Relaxed structures: Ga2CS

One point defect at a time was put into strained Ga2CS: C vacancy; Ga vacancy (3-fold site); Ga vacancy (4-fold site). The perfect cell has 36 atoms. Its lattice was held, and the atoms relaxed.

A neutral Ga vacancy (3-fold site) in Ga2CS (P3m1), under +2% of biaxial strain in the (0001) plane (on the ordered crystal's own axes), 36-atom cell, spin-polarized, relaxed in PBE (GPAW):
{"group": "R3m", "cell": {"a": 10.82, "c": 18.551}, "sites": [["C", "9b", 0.2021, 0.4042, 0.8752], ["C", "9b", 0.2206, 0.1103, 0.8738], ["C", "9b", 0.221, 0.1105, 0.5386], ["Ga", "3a", 0, 0, 0.5194], ["Ga", "3a", 0, 0, 0.8537], ["Ga", "9b", 0.216, 0.108, 0.9818], ["Ga", "9b", 0.2202, 0.4405, 0.9793], ["Ga", "9b", 0.222, 0.444, 0.3134], ["Ga", "18c", 0.0027, 0.3392, 0.185], ["S", "3a", 0, 0, 0.0475], ["S", "3a", 0, 0, 0.3718], ["S", "3a", 0, 0, 0.7096], ["S", "18c", 0.0014, 0.3346, 0.3774]]}

A neutral Ga vacancy (4-fold site) in Ga2CS (P3m1), under +2% of biaxial strain in the (0001) plane (on the ordered crystal's own axes), 36-atom cell, spin-polarized, relaxed in PBE (GPAW):
{"group": "R3m", "cell": {"a": 10.82, "c": 18.551}, "sites": [["C", "3a", 0, 0, 0.0791], ["C", "3a", 0, 0, 0.4283], ["C", "3a", 0, 0, 0.763], ["C", "18c", 0.0005, 0.3328, 0.0971], ["Ga", "3a", 0, 0, 0.5367], ["Ga", "3a", 0, 0, 0.8711], ["Ga", "9b", 0.1088, 0.5544, 0.0696], ["Ga", "9b", 0.1102, 0.5551, 0.7411], ["Ga", "9b", 0.111, 0.5555, 0.4089], ["Ga", "18c", 0.0042, 0.343, 0.8726], ["S", "9b", 0.1071, 0.2142, 0.2663], ["S", "9b", 0.1099, 0.555, 0.5987], ["S", "9b", 0.1108, 0.5554, 0.2661]]}
